Relaxed structures: HoFe2B2

Films of HoFe2B2 with (100) faces were cut to different thicknesses. Each has the bulk's composition, and bare surfaces. The in-plane lattice was held at the bulk's, and all atoms relaxed.

HoFe2B2 (I4/mmm), spin-polarized, relaxed in PBEsol (our DFT code):
{"group": "I4/mmm", "cell": {"a": 3.554, "c": 9.195}, "sites": [["B", "4e", 0, 0, 0.3471], ["Fe", "4d", 0, 0.5, 0.25], ["Ho", "2a", 0, 0, 0]]}

HoFe2B2 (I4/mmm), spin-polarized, relaxed in mBEEF (VASP):
{"group": "I4/mmm", "cell": {"a": 3.589, "c": 9.387}, "sites": [["B", "4e", 0, 0, 0.3399], ["Fe", "4d", 0, 0.5, 0.25], ["Ho", "2a", 0, 0, 0]]}

The (100) surface of HoFe2B2 (I4/mmm), 3.6 Å film, spin-polarized, relaxed in PBEsol (our DFT code):
10
Lattice="9.195 0 0 0 3.5537 0 0 0 14.7768" pbc="T T F"
Ho 4.598 1.777 5.985
Fe 1.913 0 6.781
Fe 7.282 0 6.781
B 0.847 1.777 7.178
B 8.348 1.777 7.178
B 3.751 0 7.599
B 5.444 0 7.599
Fe 2.684 1.777 7.996
Fe 6.511 1.777 7.996
Ho 0 0 8.792
